Relaxed structures: BaSr3Pd

Films of BaSr3Pd with (110) faces were cut to different thicknesses. Each has the bulk's composition, and bare surfaces. Indices refer to the conventional cell of the ordered crystal (Cmc21). The in-plane lattice was held at the bulk's, and all atoms relaxed.

The (110) surface of BaSr3Pd (Cmc21), 7.4 Å film, relaxed in PBEsol (VASP):
10
Lattice="7.0866 0 0 0 8.6098 0 0 0 19.1735" pbc="T T F"
Ba 3.561 1.22 6.544
Sr 3.558 5.404 6.701
Pd 1.945 3.244 7.807
Sr 0.128 5.378 8.833
Sr 0.104 1.133 8.956
Sr 3.647 3.272 10.217
Sr 3.671 7.637 10.341
Pd 5.488 1.162 11.366
Sr 0.014 7.611 12.472
Ba 0.018 3.186 12.629

The (110) surface of BaSr3Pd (Cmc21), 14.8 Å film, relaxed in PBEsol (VASP) (doubtful: the cells may differ in a second way, such as a distortion that only some of them made, so their differences needn't come from the stated change):
20
Lattice="7.0866 0 0 0 8.6098 0 0 0 26.5732" pbc="T T F"
Ba 2.993 0.499 6.719
Sr 4.249 4.586 6.965
Pd 1.87 3.058 7.71
Sr 0.716 5.667 8.705
Sr 6.66 1.406 8.773
Sr 3.091 2.688 10.391
Sr 4.172 7.102 10.493
Pd 5.374 1.074 11.438
Ba 6.592 3.683 12.335
Sr 0.592 8.067 12.421
Sr 4.135 0.744 14.152
Ba 3.049 5.128 14.239
Pd 1.831 7.737 15.135
Sr 0.629 1.709 16.081
Sr 6.634 6.123 16.182
Sr 3.116 7.405 17.801
Sr 4.259 3.144 17.868
Pd 5.413 5.753 18.864
Sr 0.705 4.225 19.608
Ba 6.536 8.312 19.854

The (110) surface of BaSr3Pd (Cmc21), 22.2 Å film, relaxed in PBEsol (VASP):
30
Lattice="7.0866 0 0 0 8.6098 0 0 0 33.9729" pbc="T T F"
Ba 3.156 0.723 6.502
Sr 4.035 4.862 6.643
Pd 1.902 3.138 7.619
Sr 0.484 5.572 8.67
Sr 6.918 1.296 8.828
Sr 3.453 3.035 10.147
Sr 3.873 7.406 10.244
Pd 5.371 1.102 11.397
Ba 6.971 3.386 12.479
Sr 0.195 7.737 12.575
Sr 3.675 1.074 13.894
Ba 3.491 5.451 13.988
Pd 1.833 7.647 15.126
Sr 0.211 1.253 16.264
Sr 0.033 5.584 16.377
Sr 3.576 7.633 17.596
Sr 3.754 3.354 17.709
Pd 5.376 5.569 18.847
Ba 7.034 7.766 19.985
Sr 0.132 3.533 20.079
Sr 3.739 5.479 21.398
Ba 3.428 1.22 21.494
Pd 1.828 3.505 22.576
Sr 0.33 5.811 23.729
Sr 6.997 1.571 23.826
Sr 3.375 3.311 25.145
Sr 4.028 7.644 25.303
Pd 5.446 1.469 26.354
Sr 0.492 8.354 27.33
Ba 6.699 3.883 27.47
